Tetragonal Ta3NbCr8 from first principles

Ta3NbCr8 was modelled from TaCr2 (Fd-3m) by replacing 25% of the Ta by Nb in an ordered pattern.

How was it computed?
We optimised the atoms and lattice with plane-wave r2SCAN in our DFT code, keeping the symmetry. For comparison we relaxed it with PBEsol (our DFT code) and the machine-learned potential PET-OMat-S.

Computing times, on virtual CPUs of a shared AMD EPYC server
Method | k-points | One run
r2SCAN (our DFT code) | 7×7×5 | 92 s on 1 CPU
PBEsol (our DFT code) | 7×7×5 | 46 s on 1 CPU
MS-PBEl (VASP) | 7×7×5 | not given
r2SCAN+rVV10 (VASP) | 7×7×5 | not given
PET-OMat-S | n/a | under 1 s on 1 CPU
One run is the wall time to compute the 12-atom cell from scratch, at fixed geometry with those k-points, plus any analysis of its bands, orbitals and charges, which differs between methods.

The properties listed below are for a state with no moment on Cr. The density of states is a broadened average over interpolated bands, and can be 20% or more from the value at the Fermi level itself.

Where are the atoms?
{"space_group": "P-4m2 (No. 115)", "abc_angstrom": [4.875, 4.875, 6.908], "angles": [90, 90, 90], "sites": [["Cr", "4k", 0.2496, 0.5, 0.3756], ["Cr", "4j", 0, 0.2495, 0.1256], ["Nb", "1b", 0.5, 0.5, 0], ["Ta", "1d", 0, 0, 0.5], ["Ta", "2g", 0.5, 0, 0.2504]]}

What does the calculation predict?
Property | Method and value
Formation energy (eV/atom) | r2SCAN gives 0.081, PBEsol gives −0.097, PET-OMat-S gives −0.110
Volume per atom (Å³) | r2SCAN gives 13.68, PBEsol gives 13.45, PET-OMat-S gives 13.88
Bulk modulus (GPa) | PBEsol gives 258, PET-OMat-S gives 234
Density of states within 0.4 eV of E_F (states/eV per atom) | r2SCAN gives 0.97, PBEsol gives 1.07
Shear modulus (GPa) | PBEsol gives 81, PET-OMat-S gives 71
Debye temperature from elasticity (K) | PBEsol gives 385, PET-OMat-S gives 363

It has no band gap in r2SCAN, and the states at the Fermi level are mainly Cr d.

What is known of its stability?
At 0 K, r2SCAN finds no imaginary vibration at the zone centre. In r2SCAN it is unstable against its elements.